IrCuAs2I2 (P21/c)

The starting structure is that of PdSe2 (Pbca), with Se replaced by equal parts of As and I and Pd replaced by equal parts of Ir and Cu in one ordered arrangement.

We optimised the atoms and lattice with plane-wave PBE+D3(BJ) in GPAW, keeping the symmetry.

Computing times, on virtual CPUs of a shared server
Method | k-points | One run
PBE+D3(BJ) (GPAW) | 6×6×6 | 3.3 min on 8 CPUs
One run is the wall time to compute the 12-atom cell from scratch, at fixed geometry with those k-points, plus any analysis of its bands, orbitals and charges, which differs between methods.

A machine-learned potential finds that this structure, once disturbed, distorts and gains at least 134 meV per atom. The density of states is a broadened average over interpolated bands, and can be 20% or more from the value at the Fermi level itself. The formation energy's elemental references include the I2 molecule.

The crystal is monoclinic (P21/c). Its primitive cell in POSCAR format:
IrCuAs2I2
1.0
6.4193 0 0.04
0 6.3063 0
0.037 0 6.3557
Cu As I Ir
2 4 4 2
Direct
0 0.5 0.5
0 0 0
0.4004 0.8741 0.1247
0.5996 0.3741 0.3753
0.4004 0.6259 0.6247
0.5996 0.1259 0.8753
0.1497 0.1384 0.6559
0.8503 0.6384 0.8441
0.1497 0.3616 0.1559
0.8503 0.8616 0.3441
0.5 0.5 0
0.5 0 0.5

Formation energy (eV/atom): PBE+D3(BJ) gives −0.010
Volume per atom (Å³): PBE+D3(BJ) gives 21.44
Density of states within 0.4 eV of E_F (states/eV per atom): PBE+D3(BJ) gives 0.49

It has no band gap in PBE+D3(BJ), and the states at the Fermi level are mainly Ir d, I p and As p.

At 0 K, local-orbital LDA in the program SIESTA finds it unstable, with imaginary vibration at the zone centre (down to 49i cm⁻¹).